MoMn3Zn4 (P4/mmm)

MoMn3Zn4 was modelled from ReMn3Zn4 (P4/mmm; itself made from MnZn by substitution) by replacing Re by Cr, then replacing Cr by Mo.

How was it computed?
We optimised the atoms and lattice with plane-wave PBEsol in Quantum ESPRESSO, keeping the symmetry. We then ran r2SCAN (VASP) on the result. For comparison we relaxed it with the machine-learned potential PET-OMat-S.

Computing times, on virtual CPUs of a shared server
Method | k-points | One run
PBEsol (Quantum ESPRESSO) | 6×6×12 | 2.3 min on 16 CPUs
r2SCAN (VASP) | 6×6×12 | not given
PET-OMat-S | n/a | under 1 s on 1 CPU
One run is the wall time to compute the 8-atom cell from scratch, at fixed geometry with those k-points, plus any analysis of its bands, orbitals and charges, which differs between methods.

A machine-learned potential finds that this structure, once disturbed, distorts and gains at least 21 meV per atom. The density of states is a broadened average over interpolated bands, and can be 20% or more from the value at the Fermi level itself. The formation energy's elemental references include antiferromagnetic fcc Mn. The spins were started parallel, and another order may lie lower.

Where are the atoms?
The crystal is tetragonal (P4/mmm). Its primitive cell in POSCAR format:
MoMn3Zn4
1.0
6.1928 0 0
0 6.1928 0
0 0 2.7629
Mn Zn Mo
3 4 1
Direct
0 0.5 0
0 0 0
0.5 0 0
0.2404 0.7596 0.5
0.2404 0.2404 0.5
0.7596 0.7596 0.5
0.7596 0.2404 0.5
0.5 0.5 0

What does the calculation predict?
Property | Method and value
Formation energy (eV/atom) | PBEsol gives 0.164, PET-OMat-S gives 0.107
Spin moment per atom (μB) | PBEsol gives 1.16, r2SCAN gives 1.32
Volume per atom (Å³) | PBEsol gives 13.25, PET-OMat-S gives 14.10
Density of states at E_F (states/eV per atom) | PBEsol gives 0.55, r2SCAN gives 0.53

It has no band gap in PBEsol, and the states at the Fermi level are mainly Mn d and Mo d.

What is known of its stability?
At 0 K, PET-OMat-S finds it unstable against strain. In PBEsol it is unstable against its elements.